Crystal record: Co3NiO8 (R-3m)

The starting structure is Materials Project mp-752738.

r2SCAN+rVV10: meta-GGA DFT (our DFT code), gave the structure
rVV10: plane-wave DFT (our DFT code), relaxed for itself
r2SCAN-L: meta-GGA DFT (VASP), at the r2SCAN+rVV10 geometry

Computing times, on virtual CPUs of a shared AMD EPYC server
Method | k-points | One run
r2SCAN+rVV10 (our DFT code) | 7×7×7 | 88 s on 1 CPU
r2SCAN+rVV10 (VASP) | 7×7×7 | not given
rVV10 (our DFT code) | 7×7×7 | 48 s on 1 CPU
r2SCAN-L (VASP) | 7×7×7 | not given
r2SCAN (our DFT code) | 7×7×7 | 78 s on 2 CPUs
HSE06 (our DFT code) | 7×7×7 | 62 s on 12 CPUs
PBEsol+DMFT (w2dynamics) | 8×8×8 | not given
One run is the wall time to compute the 12-atom cell from scratch, at fixed geometry with those k-points, plus any analysis of its bands, orbitals and charges, which differs between methods. DMFT's k-points and times are for primitive cells, which can have fewer atoms, and one run covers its bands and all the iterations of its loop.

r2SCAN+rVV10 often misses the gap of magnetic compounds like this one. r2SCAN-L is an orbital-free form of r2SCAN, which takes the density's Laplacian in place of the kinetic energy density. The density of states is a broadened average over interpolated bands, and can be 20% or more from the value at the Fermi level itself. Bulk Co3NiO8 was computed with parallel spins. At its relaxed geometry under rVV10, the lower of two antiparallel starts ends within 15 meV per magnetic atom, so the true order is left open.

Property | r2SCAN+rVV10 | rVV10 | r2SCAN-L
Formation energy (eV/atom) | −1.008 | −0.987 | n/a
Spin moment per atom (μB) | 0.25 | 0.24 | 0.25
Volume per atom (Å³) | 9.68 | 10.11 | n/a
Bulk modulus (GPa) | n/a | 80 | n/a
Density of states within 0.4 eV of E_F (states/eV per atom) | 0.55 | 0.73 | 0.65
Shear modulus (GPa) | n/a | 35 | n/a
Highest phonon at Γ (cm⁻¹) | n/a | 569 | n/a

It has no band gap in r2SCAN+rVV10, and the states at the Fermi level are mainly Co d and O p. Dynamical mean-field theory (PBEsol+DMFT in w2dynamics; U = 8.1 eV and J = 0.88 eV on Co d; U = 8.9 eV and J = 0.93 eV on Ni d; a static U of 8 eV on O p) describes the paramagnet at 600 K. Such results depend on U and J, and some true Mott insulators stay metals. The paramagnet is a Fermi liquid. It has a mass enhancement of 1.9 and no large unscreened d moment.

At 0 K, rVV10 finds no imaginary vibration at the zone centre.

The crystal is trigonal (R-3m). Its primitive cell in fractional coordinates:
a, b, c = 5.399, 5.399, 5.399 Å; α, β, γ = 61.95°, 61.95°, 61.95°
O 0.2636 0.2636 0.2636
O 0.7364 0.7364 0.7364
O 0.239 0.7374 0.239
O 0.761 0.2626 0.761
O 0.239 0.239 0.7374
O 0.761 0.761 0.2626
O 0.7374 0.239 0.239
O 0.2626 0.761 0.761
Co 0.5 0.5 0
Co 0 0.5 0.5
Co 0.5 0 0.5
Ni 0 0 0